Relaxed structures: Ba2AlTaO6

In Ba2AlTaO6, one Al atom in 4 (site 1 of 2) was replaced by Ti, Zn or Cd. All runs used one cell of 40 atoms, in which the atoms and the lattice relaxed.

Ba2AlTaO6 (R-3m), relaxed in r2SCAN:
{"group": "R-3m", "cell": {"a": 5.757, "c": 28.12}, "sites": [["Al", "3a", 0, 0, 0], ["Al", "3b", 0, 0, 0.5], ["Ba", "6c", 0, 0, 0.1325], ["Ba", "6c", 0, 0, 0.2824], ["O", "18h", 0.0068, 0.5034, 0.7055], ["O", "18h", 0.0365, 0.5182, 0.1234], ["Ta", "6c", 0, 0, 0.4065]]}

Ba2AlTaO6 (R-3m), relaxed in PBEsol:
{"group": "R-3m", "cell": {"a": 5.722, "c": 28.035}, "sites": [["Al", "3a", 0, 0, 0], ["Al", "3b", 0, 0, 0.5], ["Ba", "6c", 0, 0, 0.1327], ["Ba", "6c", 0, 0, 0.2823], ["O", "18h", 0.0074, 0.5037, 0.7055], ["O", "18h", 0.0332, 0.5166, 0.1234], ["Ta", "6c", 0, 0, 0.4065]]}

Ti substituting for Al (site 1 of 2) in Ba2AlTaO6 (R-3m), 1 in 4, spin-polarized, relaxed in r2SCAN:
{"group": "R-3m", "cell": {"a": 5.789, "c": 56.572}, "sites": [["Al", "3b", 0, 0, 0.5], ["Al", "6c", 0, 0, 0.2493], ["Ba", "6c", 0, 0, 0.0672], ["Ba", "6c", 0, 0, 0.1413], ["Ba", "6c", 0, 0, 0.3591], ["Ba", "6c", 0, 0, 0.4342], ["O", "18h", 0.0002, 0.5001, 0.6465], ["O", "18h", 0.0063, 0.5032, 0.1474], ["O", "18h", 0.0359, 0.5179, 0.9374], ["O", "18h", 0.0377, 0.5188, 0.4388], ["Ta", "6c", 0, 0, 0.2028], ["Ta", "6c", 0, 0, 0.2955], ["Ti", "3a", 0, 0, 0]]}

Ti substituting for Al (site 1 of 2) in Ba2AlTaO6 (R-3m), 1 in 4, spin-polarized, relaxed in PBEsol:
{"group": "R-3m", "cell": {"a": 5.748, "c": 56.368}, "sites": [["Al", "3b", 0, 0, 0.5], ["Al", "6c", 0, 0, 0.2494], ["Ba", "6c", 0, 0, 0.0673], ["Ba", "6c", 0, 0, 0.1412], ["Ba", "6c", 0, 0, 0.3592], ["Ba", "6c", 0, 0, 0.434], ["O", "18h", 0.0025, 0.5013, 0.6467], ["O", "18h", 0.007, 0.5035, 0.1474], ["O", "18h", 0.0323, 0.5162, 0.9375], ["O", "18h", 0.0342, 0.5171, 0.4388], ["Ta", "6c", 0, 0, 0.2029], ["Ta", "6c", 0, 0, 0.2956], ["Ti", "3a", 0, 0, 0]]}

Zn substituting for Al (site 1 of 2) in Ba2AlTaO6 (R-3m), 1 in 4, spin-polarized, relaxed in r2SCAN:
{"group": "R-3m", "cell": {"a": 5.797, "c": 56.929}, "sites": [["Al", "3b", 0, 0, 0.5], ["Al", "6c", 0, 0, 0.2488], ["Ba", "6c", 0, 0, 0.0659], ["Ba", "6c", 0, 0, 0.1413], ["Ba", "6c", 0, 0, 0.3581], ["Ba", "6c", 0, 0, 0.4342], ["O", "18h", 0.0036, 0.5018, 0.3548], ["O", "18h", 0.0062, 0.5031, 0.1476], ["O", "18h", 0.037, 0.5185, 0.9364], ["O", "18h", 0.0386, 0.5193, 0.4393], ["Ta", "6c", 0, 0, 0.2025], ["Ta", "6c", 0, 0, 0.2957], ["Zn", "3a", 0, 0, 0]]}

Zn substituting for Al (site 1 of 2) in Ba2AlTaO6 (R-3m), 1 in 4, spin-polarized, relaxed in PBEsol (doubtful):
{"group": "R-3m", "cell": {"a": 5.757, "c": 56.726}, "sites": [["Al", "3b", 0, 0, 0.5], ["Al", "6c", 0, 0, 0.2489], ["Ba", "6c", 0, 0, 0.066], ["Ba", "6c", 0, 0, 0.1412], ["Ba", "6c", 0, 0, 0.3583], ["Ba", "6c", 0, 0, 0.4341], ["O", "18h", 0.0017, 0.5008, 0.3547], ["O", "18h", 0.0069, 0.5035, 0.1476], ["O", "18h", 0.0335, 0.5168, 0.9365], ["O", "18h", 0.035, 0.5175, 0.4393], ["Ta", "6c", 0, 0, 0.2025], ["Ta", "6c", 0, 0, 0.2957], ["Zn", "3a", 0, 0, 0]]}

Cd substituting for Al (site 1 of 2) in Ba2AlTaO6 (R-3m), 1 in 4, spin-polarized, relaxed in r2SCAN:
{"group": "P-1", "cell": {"a": 5.827, "b": 5.83, "c": 19.489, "alpha": 81.98, "beta": 90.0, "gamma": 60.03}, "sites": [["Al", "1h", 0.5, 0.5, 0.5], ["Al", "2i", 0.2461, 0.0076, 0.7431], ["Ba", "2i", 0.0675, 0.3655, 0.2051], ["Ba", "2i", 0.1423, 0.2155, 0.4249], ["Ba", "2i", 0.3509, 0.799, 0.0818], ["Ba", "2i", 0.4352, 0.6296, 0.3065], ["Cd", "1c", 0, 0.5, 0], ["O", "2i", 0.0212, 0.8958, 0.1922], ["O", "2i", 0.0742, 0.9081, 0.6782], ["O", "2i", 0.0782, 0.3436, 0.6808], ["O", "2i", 0.1556, 0.6967, 0.4434], ["O", "2i", 0.17, 0.6669, 0.9191], ["O", "2i", 0.1852, 0.1278, 0.9467], ["O", "2i", 0.3384, 0.3325, 0.0805], ["O", "2i", 0.3524, 0.3033, 0.5566], ["O", "2i", 0.3527, 0.7947, 0.5555], ["O", "2i", 0.4165, 0.1042, 0.8079], ["O", "2i", 0.4176, 0.665, 0.7978], ["O", "2i", 0.4826, 0.0917, 0.3217], ["Ta", "2i", 0.2001, 0.0997, 0.6056], ["Ta", "2i", 0.3053, 0.8885, 0.882]]}

Cd substituting for Al (site 1 of 2) in Ba2AlTaO6 (R-3m), 1 in 4, spin-polarized, relaxed in PBEsol:
{"group": "P-1", "cell": {"a": 5.782, "b": 5.792, "c": 19.414, "alpha": 82.12, "beta": 90.0, "gamma": 60.06}, "sites": [["Al", "1d", 0.5, 0, 0], ["Al", "2i", 0.2468, 0.5063, 0.2433], ["Ba", "2i", 0.0669, 0.8665, 0.7054], ["Ba", "2i", 0.1424, 0.7152, 0.9247], ["Ba", "2i", 0.3496, 0.3009, 0.5827], ["Ba", "2i", 0.4349, 0.1303, 0.8061], ["Cd", "1b", 0, 0, 0.5], ["O", "2i", 0.0229, 0.3956, 0.6913], ["O", "2i", 0.0716, 0.4077, 0.1782], ["O", "2i", 0.0766, 0.8468, 0.1814], ["O", "2i", 0.1573, 0.1945, 0.9431], ["O", "2i", 0.1727, 0.1582, 0.4181], ["O", "2i", 0.1903, 0.6182, 0.449], ["O", "2i", 0.3315, 0.8412, 0.5817], ["O", "2i", 0.3518, 0.2964, 0.055], ["O", "2i", 0.3519, 0.8055, 0.0569], ["O", "2i", 0.4183, 0.6045, 0.3087], ["O", "2i", 0.4198, 0.1606, 0.2975], ["O", "2i", 0.4793, 0.5922, 0.8218], ["Ta", "2i", 0.1996, 0.6008, 0.1057], ["Ta", "2i", 0.3077, 0.3842, 0.3822]]}
